Relaxed structures: Cs2PtI6

The amount of Ba in Cs2PtI6 was varied, by putting it in place of one Cs atom in cells of 36 and 18 atoms. In each cell the atoms and the lattice relaxed.

Ba substituting for Cs in Cs2PtI6 (Fm-3m), 12.5% Ba, relaxed in r2SCAN (VASP):
{"group": "P-43m", "cell": {"a": 11.442}, "sites": [["Ba", "1b", 0.5, 0.5, 0.5], ["Cs", "1a", 0, 0, 0], ["Cs", "3c", 0, 0.5, 0.5], ["Cs", "3d", 0, 0, 0.5], ["I", "12i", 0.0175, 0.2538, 0.2538], ["I", "12i", 0.2587, 0.2587, 0.4915], ["Pt", "4e", 0.2545, 0.2545, 0.2545]]}

Ba substituting for Cs in Cs2PtI6 (Fm-3m), 12.5% Ba, relaxed in PBEsol (VASP):
{"group": "P-43m", "cell": {"a": 11.167}, "sites": [["Ba", "1b", 0.5, 0.5, 0.5], ["Cs", "1a", 0, 0, 0], ["Cs", "3c", 0, 0.5, 0.5], ["Cs", "3d", 0, 0, 0.5], ["I", "12i", 0.0132, 0.2531, 0.2531], ["I", "12i", 0.2588, 0.2588, 0.4943], ["Pt", "4e", 0.2538, 0.2538, 0.2538]]}

Ba substituting for Cs in Cs2PtI6 (Fm-3m), 25% Ba, relaxed in r2SCAN (VASP):
{"group": "P-4m2", "cell": {"a": 8.085, "c": 11.186}, "sites": [["Ba", "1d", 0, 0, 0.5], ["Cs", "1a", 0, 0, 0], ["Cs", "1b", 0.5, 0.5, 0], ["Cs", "1c", 0.5, 0.5, 0.5], ["I", "2g", 0, 0.5, 0.015], ["I", "2g", 0, 0.5, 0.5007], ["I", "8l", 0.2326, 0.2556, 0.2626], ["Pt", "2g", 0, 0.5, 0.2583]]}

Ba substituting for Cs in Cs2PtI6 (Fm-3m), 25% Ba, relaxed in PBEsol (VASP):
{"group": "P-4m2", "cell": {"a": 7.912, "c": 10.882}, "sites": [["Ba", "1d", 0, 0, 0.5], ["Cs", "1a", 0, 0, 0], ["Cs", "1b", 0.5, 0.5, 0], ["Cs", "1c", 0.5, 0.5, 0.5], ["I", "2g", 0, 0.5, 0.0093], ["I", "2g", 0, 0.5, 0.5041], ["I", "8l", 0.2345, 0.2524, 0.2624], ["Pt", "2g", 0, 0.5, 0.2572]]}
